Relaxed structures: Ir3Co

In Ir3Co, one Ir atom in 27 (next to 3 Co and 9 Ir) was replaced by Pd, Pt or Au. All runs used one cell of 36 atoms, in which the atoms and the lattice relaxed.

Ir3Co (C2/m), spin-polarized, relaxed in PBEsol:
{"group": "C2/m", "cell": {"a": 4.638, "b": 2.677, "c": 8.694, "beta": 100.24}, "sites": [["Co", "2a", 0, 0, 0], ["Ir", "2d", 0, 0.5, 0.5], ["Ir", "4i", 0.2462, 0.5, 0.239]]}

Pd substituting for Ir (next to 3 Co and 9 Ir) in Ir3Co (C2/m), 1 in 27, spin-polarized, relaxed in PBEsol:
36
Lattice="8.0327 0.0011 -0.0004 -4.0173 -6.956 0.0004 -1.3384 -0.7727 -8.5629" pbc="T T T"
Co -5.305 -7.699 -8.554
Co -2.675 -7.726 -8.557
Co -0.054 -7.701 -8.555
Co -4.013 -5.409 -8.557
Co -1.343 -5.412 -8.555
Co -2.681 -3.152 -8.555
Co 2.688 -3.084 -8.56
Ir -4.014 -6.954 -6.511
Ir -1.339 -6.956 -6.508
Ir 1.336 -6.955 -6.525
Ir -2.678 -4.637 -6.508
Ir 0.003 -4.635 -6.514
Ir 2.675 -4.638 -6.516
Ir -1.34 -2.321 -6.525
Ir 1.336 -2.319 -6.516
Ir 4.021 -2.315 -6.521
Ir -2.684 -6.186 -4.277
Ir 0.006 -6.186 -4.278
Ir 2.676 -6.178 -4.296
Ir -1.339 -3.857 -4.278
Ir 1.339 -3.863 -4.283
Ir 4.014 -3.862 -4.285
Ir 0.003 -1.548 -4.296
Ir 2.678 -1.547 -4.285
Ir 5.352 -1.547 -4.299
Ir 5.345 -3.108 -2.051
Ir 3.996 -0.772 -2.051
Ir -1.339 -5.409 -2.045
Ir 1.327 -5.393 -2.048
Ir 4.025 -5.392 -2.049
Ir 0.009 -3.109 -2.048
Ir 2.678 -3.091 -2.048
Ir 1.358 -0.773 -2.049
Pd 6.694 -0.772 -2.022
Co 2.678 -4.646 -0.005
Co 1.331 -2.313 -0.005

Pt substituting for Ir (next to 3 Co and 9 Ir) in Ir3Co (C2/m), 1 in 27, spin-polarized, relaxed in PBEsol:
36
Lattice="8.0363 0.0011 -0.0003 -4.0191 -6.9591 0.0003 -1.3392 -0.7732 -8.5646" pbc="T T T"
Co -5.317 -7.709 -8.556
Co -2.677 -7.729 -8.56
Co -0.044 -7.71 -8.556
Co -4.015 -5.412 -8.56
Co -1.344 -5.414 -8.559
Co -2.682 -3.141 -8.556
Co 2.682 -3.09 -8.562
Ir -4.016 -6.958 -6.514
Ir -1.34 -6.959 -6.512
Ir 1.337 -6.958 -6.524
Ir -2.679 -4.639 -6.512
Ir 0.002 -4.638 -6.516
Ir 2.677 -4.64 -6.516
Ir -1.34 -2.322 -6.524
Ir 1.337 -2.32 -6.516
Ir 4.022 -2.317 -6.52
Ir -2.683 -6.188 -4.28
Ir 0.003 -6.187 -4.282
Ir 2.678 -6.18 -4.298
Ir -1.34 -3.862 -4.282
Ir 1.339 -3.865 -4.285
Ir 4.017 -3.865 -4.286
Ir 0.004 -1.549 -4.298
Ir 2.679 -1.547 -4.286
Ir 5.353 -1.548 -4.3
Ir -1.34 -5.412 -2.047
Ir 1.329 -5.395 -2.048
Ir 4.027 -5.395 -2.049
Ir 0.009 -3.11 -2.048
Ir 2.679 -3.092 -2.049
Ir 5.347 -3.109 -2.05
Ir 1.359 -0.774 -2.049
Ir 3.999 -0.773 -2.05
Pt 6.697 -0.772 -2.019
Co 2.679 -4.64 -0.002
Co 1.339 -2.318 -0.002

Au substituting for Ir (next to 3 Co and 9 Ir) in Ir3Co (C2/m), 1 in 27, spin-polarized, relaxed in PBEsol:
36
Lattice="8.0454 0.0007 -0.0004 -4.0233 -6.9672 0.0004 -1.3405 -0.7739 -8.5769" pbc="T T T"
Co -5.273 -7.689 -8.554
Co -2.678 -7.736 -8.568
Co -0.094 -7.69 -8.555
Co -4.016 -5.418 -8.568
Co -1.347 -5.422 -8.565
Co -2.684 -3.203 -8.555
Co 2.688 -3.092 -8.574
Ir -4.017 -6.964 -6.515
Ir -1.343 -6.966 -6.511
Ir 1.337 -6.967 -6.541
Ir -2.682 -4.647 -6.511
Ir 0.004 -4.642 -6.524
Ir 2.678 -4.645 -6.531
Ir -1.343 -2.325 -6.541
Ir 1.338 -2.325 -6.531
Ir 4.027 -2.319 -6.54
Ir -2.688 -6.196 -4.282
Ir 0.006 -6.196 -4.287
Ir 2.68 -6.181 -4.319
Ir -1.34 -3.863 -4.287
Ir 1.342 -3.869 -4.296
Ir 4.019 -3.868 -4.297
Ir 0.009 -1.555 -4.319
Ir 2.682 -1.552 -4.297
Ir 5.355 -1.553 -4.326
Ir 1.321 -5.386 -2.053
Ir 4.041 -5.385 -2.053
Ir 0.018 -3.13 -2.053
Ir 2.683 -3.096 -2.058
Ir 5.344 -3.129 -2.057
Ir 1.379 -0.775 -2.053
Ir 3.985 -0.774 -2.057
Ir -1.34 -5.418 -2.049
Au 6.704 -0.774 -1.986
Co 2.682 -4.647 -0.006
Co 1.339 -2.321 -0.006
